Crystal record: Mg2Pt (C2/c)

Mg2Pt was derived from Mg2Rh (C2/c) by replacing Rh by Pt.

The geometry is from r2SCAN (our DFT code, 500 eV cutoff) under symmetry constraints. Values from the hybrid HSE06 (our DFT code) follow a separate relaxation.

Computing times, on virtual CPUs of a shared AMD EPYC server
Method | k-points | One run
r2SCAN (our DFT code) | 9×9×7 | 81 s on 1 CPU
r2SCAN+SOC (our DFT code) | 9×9×7 | 73 s on 2 CPUs
mBEEF (VASP) | 9×9×7 | not given
HISS (our DFT code) | 7×7×6 | 40 s on 4 CPUs
HSE06 (our DFT code) | 7×7×6 | 39 s on 4 CPUs
One run is the wall time to compute the 6-atom cell from scratch, at fixed geometry with those k-points, plus any analysis of its bands, orbitals and charges, which differs between methods.

The plasma energy is the unscreened one, from the bands' slopes on the Fermi surface, which was sampled on a fine grid of its own, and not on the k-mesh. It is not the plasmon's energy, which is shifted by transitions between bands. Among metals that have been measured, Drude fits to optical data mostly come within 10% of such values for simple and noble metals. They are up to about 40% lower for transition metals and their compounds, and lower still for strongly correlated ones. The mean over directions is a root mean square. Spin-orbit coupling can matter with Pt: in tests on metals with 5d elements, it lowered the plasma energy by 5% typically and 17% at most. The resistivity is only the part that phonons cause in a perfect, ordered crystal, by the Boltzmann equation with harmonic phonons and no thermal expansion. In tests, half of 74 compounds measured 1.1 to 2 times r2SCAN's value, or 1.2 to 2.1 times PBEsol's, in part from their defects. A quarter measured more, carbides often several times as much, and a few about a third less than was computed. Spin-orbit coupling is left out, and can matter with Pt: in tests with Ta, W, Re, Ir and Pt, leaving it out put the resistivity 4 to 36% low. The mean over directions is the inverse of the mean conductivity, and is near a polycrystal's value. HSE06 tends to make a metal's bands too wide and its moments too large, so a GGA is often nearer to measurement.

The crystal is monoclinic (C2/c). Its primitive cell in POSCAR format:
Mg2Pt
1.0
4.2082 -2.4964 -0.4784
4.2082 2.4964 -0.4784
-4.3494 0 5.279
Mg Pt
4 2
Direct
0.0377 0.3204 0.7565
0.9623 0.6796 0.2435
0.6796 0.9623 0.7435
0.3204 0.0377 0.2565
0.3476 0.6524 0.75
0.6524 0.3476 0.25

Formation energy (eV/atom): r2SCAN gives −0.651, HSE06 gives −0.698
Volume per atom (Å³): r2SCAN gives 16.75, HSE06 gives 16.81
Resistivity from phonons at 300 K (mean over directions), in μΩ cm: r2SCAN gives 9.59
Drude plasma energy (mean over directions), in eV: r2SCAN gives 5.35

It has no band gap in r2SCAN. It has none in HISS or HSE06 either. Local-orbital PBEsol in the program CP2K has no result, as it relaxes the parent to another structure.

A sample of this composition has been made, with a cell that fits I4/mcm (quoted by Materials Cloud (undated), quoting ICSD 245120).

At 0 K, r2SCAN finds no imaginary vibration in a supercell of 192 atoms.